Monoclinic HfTiNb2Si4 from first principles

HfTiNb2Si4 was modelled from HfTiMo2Si4 (Pm; itself made from TiSi by substitution) by replacing Mo by Nb.

VASP relaxed the cell in r2SCAN, with PBE PAW potentials (Si, Ti_sv, Nb_sv, Hf_pv), a 500 eV cutoff, Gaussian smearing of 0.1 eV. A copy was also relaxed with the machine-learned potential PET-OMat-S.

Computing times, on virtual CPUs of a shared Intel Xeon server
Method | k-points | One run
r2SCAN (VASP) | 7×9×6 | not given
r2SCAN (GPAW) | 7×9×6 | 4.3 min on 8 CPUs
LAK (VASP) | 7×9×6 | not given
PET-OMat-S | n/a | under 1 s on 1 CPU
One run is the wall time to compute the 8-atom cell from scratch, at fixed geometry with those k-points, plus any analysis of its bands, orbitals and charges, which differs between methods.

The density of states is a broadened average over interpolated bands, and can be 20% or more from the value at the Fermi level itself.

data_HfTiNb2Si4
_symmetry_space_group_name_H-M 'Pm'
_symmetry_Int_Tables_number 6
_cell_length_a 5.079
_cell_length_b 3.715
_cell_length_c 6.595
_cell_angle_alpha 90
_cell_angle_beta 90.47
_cell_angle_gamma 90
loop_
_atom_site_label
_atom_site_fract_x
_atom_site_fract_y
_atom_site_fract_z
Si1 0.135 0.5 0.5393
Si2 0.8641 0 0.4453
Si3 0.6429 0 0.9663
Si4 0.358 0.5 0.0476
Ti1 0.8709 0.5 0.1758
Nb1 0.3764 0 0.3259
Nb2 0.1252 0 0.8238
Hf1 0.6276 0.5 0.6759

Property | Method and value
Formation energy (eV/atom) | r2SCAN gives −0.716, PET-OMat-S gives −0.696
Volume per atom (Å³) | r2SCAN gives 15.55, PET-OMat-S gives 15.74
Bulk modulus (GPa) | PET-OMat-S gives 167
Density of states at E_F (states/eV per atom) | r2SCAN gives 0.45

It has no band gap in r2SCAN, and the states at the Fermi level are mainly Nb d and Ti d.

At 0 K, PET-OMat-S finds no imaginary vibration in a supercell of 64 atoms.